Relaxed structures: Ta4Nb2TiC7

One point defect at a time was put into Ta4Nb2TiC7: C vacancy (site 7 of 7); Nb vacancy (site 1 of 2); Ta-on-Nb antisite (site 2 of 2). The perfect cell has 42 atoms. Its lattice was held, and the atoms relaxed.

Ta4Nb2TiC7 (Cm), relaxed in r2SCAN:
{"group": "Cm", "cell": {"a": 10.445, "b": 3.147, "c": 9.437, "beta": 95.72}, "sites": [["C", "2a", 0.0688, 0, 0.7869], ["C", "2a", 0.1438, 0.5, 0.0737], ["C", "2a", 0.215, 0, 0.3538], ["C", "2a", 0.2882, 0.5, 0.6425], ["C", "2a", 0.3586, 0, 0.9315], ["C", "2a", 0.4275, 0.5, 0.2133], ["C", "2a", 0.4982, 0, 0.4982], ["Nb", "2a", 0.144, 0, 0.5737], ["Nb", "2a", 0.2147, 0.5, 0.8604], ["Ta", "2a", 0.0737, 0.5, 0.2849], ["Ta", "2a", 0.3556, 0.5, 0.4243], ["Ta", "2a", 0.4276, 0, 0.7131], ["Ta", "2a", 0.4987, 0.5, 0.0015], ["Ti", "2a", 0.2856, 0, 0.1421]]}

Ta4Nb2TiC7 (Cm), relaxed in PBEsol:
{"group": "Cm", "cell": {"a": 10.379, "b": 3.129, "c": 9.383, "beta": 95.73}, "sites": [["C", "2a", 0.0695, 0, 0.7868], ["C", "2a", 0.1445, 0.5, 0.0737], ["C", "2a", 0.2148, 0, 0.3537], ["C", "2a", 0.2876, 0.5, 0.6426], ["C", "2a", 0.3583, 0, 0.9316], ["C", "2a", 0.4269, 0.5, 0.213], ["C", "2a", 0.4985, 0, 0.4985], ["Nb", "2a", 0.1437, 0, 0.573], ["Nb", "2a", 0.2147, 0.5, 0.8601], ["Ta", "2a", 0.0731, 0.5, 0.2847], ["Ta", "2a", 0.3557, 0.5, 0.4248], ["Ta", "2a", 0.4279, 0, 0.7136], ["Ta", "2a", 0.4992, 0.5, 0.0016], ["Ti", "2a", 0.2857, 0, 0.1422]]}

A neutral C vacancy (site 7 of 7) in Ta4Nb2TiC7 (Cm), 42-atom cell, relaxed in r2SCAN:
41
Lattice="5.2226 -4.7212 0.0024 5.2226 4.7212 0.0024 -0.9452 0 9.3898" pbc="T T T"
Ta 5.282 -1.64 0.046
Ta 10.437 0 0.026
Ta 5.282 1.64 0.046
C 6.659 -3.146 0.683
C 6.647 0 0.707
C 6.659 3.146 0.683
Ti 8.088 -1.597 1.319
Ti 8.088 1.597 1.319
Ti 2.79 0 1.425
C 4.254 -1.568 1.994
C 9.477 0 2.006
C 4.254 1.568 1.994
Ta 5.707 -3.13 2.68
Ta 5.697 0 2.65
Ta 5.707 3.13 2.68
C 7.128 -1.566 3.335
C 1.906 0 3.311
C 7.128 1.566 3.335
Ta 3.315 -1.58 3.995
Ta 8.541 0 3.976
Ta 3.315 1.58 3.995
C 4.731 -3.159 4.683
C 4.741 0 4.692
C 4.731 3.159 4.683
Nb 6.177 -1.594 5.404
Nb 0.994 0 5.37
Nb 6.177 1.594 5.404
C 2.411 -1.569 6.04
C 7.634 0 6.035
C 2.411 1.569 6.04
Ta 3.848 0 6.643
Ta 3.79 -3.134 6.719
Ta 3.79 3.134 6.719
C 5.199 -1.572 7.405
C -0.015 0 7.375
C 5.199 1.572 7.405
Nb 1.366 -1.641 8.022
Nb 1.366 1.641 8.022
Nb 6.633 0 8.092
C 2.869 -3.136 8.748
C 2.869 3.136 8.748

A neutral C vacancy (site 7 of 7) in Ta4Nb2TiC7 (Cm), 42-atom cell, relaxed in PBEsol:
41
Lattice="5.1896 -4.6938 0.0021 5.1896 4.6938 0.0021 -0.9398 0 9.3363" pbc="T T T"
Ta 5.249 -1.626 0.045
Ta -0.001 0 0.018
Ta 5.249 1.626 0.045
C 6.624 -3.128 0.678
C 6.612 0 0.701
C 6.624 3.128 0.678
Ti 8.035 -1.584 1.313
Ti 8.035 1.584 1.313
Ti 2.772 0 1.416
C 4.221 -1.558 1.979
C 9.411 0 1.991
C 4.221 1.558 1.979
Ta 5.653 0 2.637
Ta 5.665 -3.115 2.662
Ta 5.665 3.115 2.662
C 7.08 -1.556 3.314
C 1.892 0 3.293
C 7.08 1.556 3.314
Ta 3.294 -1.57 3.974
Ta 8.486 0 3.96
Ta 3.294 1.57 3.974
C 4.704 -3.141 4.66
C 4.713 0 4.666
C 4.704 3.141 4.66
Nb 0.982 0 5.339
Nb 6.137 -1.583 5.365
Nb 6.137 1.583 5.365
C 2.389 -1.559 6.007
C 7.581 0 6.002
C 2.389 1.559 6.007
Ta 3.824 0 6.608
Ta 3.768 -3.115 6.683
Ta 3.768 3.115 6.683
C -0.007 0 7.333
C 5.173 -1.563 7.36
C 5.173 1.563 7.36
Nb 1.362 -1.63 7.979
Nb 6.594 0 8.041
Nb 1.362 1.63 7.979
C 2.847 -3.119 8.699
C 2.847 3.119 8.699

A neutral Nb vacancy (site 1 of 2) in Ta4Nb2TiC7 (Cm), 42-atom cell, relaxed in r2SCAN:
41
Lattice="5.2226 -4.7212 0.0024 5.2226 4.7212 0.0024 -0.9452 0 9.3898" pbc="T T T"
Ta 5.221 -1.596 0.005
Ta 5.221 1.596 0.005
Ta 10.43 0 0.094
C 6.653 -3.145 0.692
C 6.651 0 0.694
C 6.653 3.145 0.692
Ti 2.85 0 1.271
Ti 8.06 -1.601 1.354
Ti 8.06 1.601 1.354
C 4.257 -1.565 2.005
C 9.469 0 2.025
C 4.257 1.565 2.005
Ta 5.707 -3.181 2.741
Ta 5.7 0 2.681
Ta 5.707 3.181 2.741
C 7.121 -1.571 3.334
C 1.9 0 3.289
C 7.121 1.571 3.334
Ta 3.232 -1.514 4.011
Ta 8.594 0 4.031
Ta 3.232 1.514 4.011
C 4.707 -3.117 4.675
C 4.733 0 4.679
C 4.707 3.117 4.675
Nb 6.181 -1.646 5.381
Nb 6.181 1.646 5.381
C 2.425 -1.607 6.043
C 7.622 0 6.043
C 2.425 1.607 6.043
Ta 3.897 -3.207 6.682
Ta 3.724 0 6.665
Ta 3.897 3.207 6.682
C 5.211 -1.569 7.382
C -0.007 0 7.425
C 5.211 1.569 7.382
Nb 1.436 -1.535 8.007
Nb 1.436 1.535 8.007
Nb 6.672 0 8.081
C 2.871 -3.155 8.744
C 2.881 0 8.735
C 2.871 3.155 8.744

A neutral Nb vacancy (site 1 of 2) in Ta4Nb2TiC7 (Cm), 42-atom cell, relaxed in PBEsol:
41
Lattice="5.1896 -4.6938 0.0021 5.1896 4.6938 0.0021 -0.9398 0 9.3363" pbc="T T T"
Ta 5.191 -1.582 0.009
Ta 5.191 1.582 0.009
Ta 10.368 0 0.076
C 6.619 -3.128 0.688
C 6.617 0 0.69
C 6.619 3.128 0.688
Ti 8.012 -1.585 1.341
Ti 2.835 0 1.276
Ti 8.012 1.585 1.341
C 4.225 -1.557 1.992
C 9.405 0 2.008
C 4.225 1.557 1.992
Ta 5.666 -3.156 2.712
Ta 5.667 0 2.665
Ta 5.666 3.156 2.712
C 7.078 -1.564 3.314
C 1.884 0 3.278
C 7.078 1.564 3.314
Ta 3.222 -1.513 3.988
Ta 8.531 0 4.005
Ta 3.222 1.513 3.988
C 4.687 -3.106 4.653
C 4.704 0 4.654
C 4.687 3.106 4.653
Nb 6.139 -1.621 5.347
Nb 6.139 1.621 5.347
C 2.396 -1.589 6.006
C 7.57 0 6.008
C 2.396 1.589 6.006
Ta 3.714 0 6.635
Ta 3.857 -3.18 6.65
Ta 3.857 3.18 6.65
C 5.18 -1.561 7.339
C 5.18 1.561 7.339
C 0.002 0 7.37
Nb 1.427 -1.535 7.974
Nb 6.622 0 8.03
Nb 1.427 1.535 7.974
C 2.848 -3.135 8.694
C 2.856 0 8.687
C 2.848 3.135 8.694

A neutral Ta-on-Nb antisite (site 2 of 2) in Ta4Nb2TiC7 (Cm), 42-atom cell, relaxed in r2SCAN:
42
Lattice="5.2226 -4.7212 0.0024 5.2226 4.7212 0.0024 -0.9452 0 9.3898" pbc="T T T"
Ta 5.198 -1.581 0.016
Ta 0 0 0.021
Ta 5.198 1.581 0.016
C 6.652 -3.144 0.696
C 6.661 0 0.683
C 6.652 3.144 0.696
Ti 8.071 -1.585 1.344
Ti 2.846 0 1.326
Ti 8.071 1.585 1.344
C 4.265 -1.575 2.005
C 9.483 0 2.006
C 4.265 1.575 2.005
Ta 5.724 -3.154 2.684
Ta 5.72 0 2.667
Ta 5.724 3.154 2.684
C 7.134 -1.567 3.326
C 1.912 0 3.322
C 7.134 1.567 3.326
Ta 3.307 -1.566 3.983
Ta 8.548 0 3.996
Ta 3.307 1.566 3.983
C 4.729 -3.146 4.678
C 4.741 0 4.685
C 4.729 3.146 4.678
Nb 6.182 -1.598 5.383
Nb 0.966 0 5.398
Nb 6.182 1.598 5.383
C 2.409 -1.581 6.033
C 2.409 1.581 6.033
C 7.612 0 6.052
Ta 3.81 -3.14 6.697
Ta 3.77 0 6.695
Ta 3.81 3.14 6.697
C 5.211 -1.558 7.397
C -0.034 0 7.39
C 5.211 1.558 7.397
Nb 1.429 -1.554 8.075
Ta 6.649 0 8.092
Nb 1.429 1.554 8.075
C 2.853 -3.161 8.741
C 2.853 3.161 8.741
C 2.872 0 8.752

A neutral Ta-on-Nb antisite (site 2 of 2) in Ta4Nb2TiC7 (Cm), 42-atom cell, relaxed in PBEsol:
42
Lattice="5.1896 -4.6938 0.0021 5.1896 4.6938 0.0021 -0.9398 0 9.3363" pbc="T T T"
Ta 5.173 -1.57 0.017
Ta 0 0 0.018
Ta 5.173 1.57 0.017
C 6.618 -3.128 0.691
C 6.625 0 0.682
C 6.618 3.128 0.691
Ti 8.021 -1.572 1.335
Ti 2.83 0 1.324
Ti 8.021 1.572 1.335
C 4.231 -1.565 1.99
C 9.418 0 1.991
C 4.231 1.565 1.99
Ta 5.68 -3.132 2.664
Ta 5.678 0 2.654
Ta 5.68 3.132 2.664
C 7.087 -1.561 3.305
C 1.897 0 3.303
C 7.087 1.561 3.305
Ta 3.29 -1.561 3.966
Ta 8.488 0 3.975
Ta 3.29 1.561 3.966
C 4.703 -3.129 4.654
C 4.71 0 4.658
C 4.703 3.129 4.654
Nb 6.14 -1.578 5.347
Nb 6.14 1.578 5.347
Nb 0.955 0 5.356
C 2.384 -1.568 6
C 7.562 0 6.014
C 2.384 1.568 6
Ta 3.782 -3.123 6.663
Ta 3.758 0 6.663
Ta 3.782 3.123 6.663
C -0.022 0 7.346
C 5.182 -1.553 7.353
C 5.182 1.553 7.353
Nb 1.421 -1.553 8.028
Ta 6.609 0 8.039
Nb 1.421 1.553 8.028
C 2.834 -3.138 8.695
C 2.846 0 8.701
C 2.834 3.138 8.695
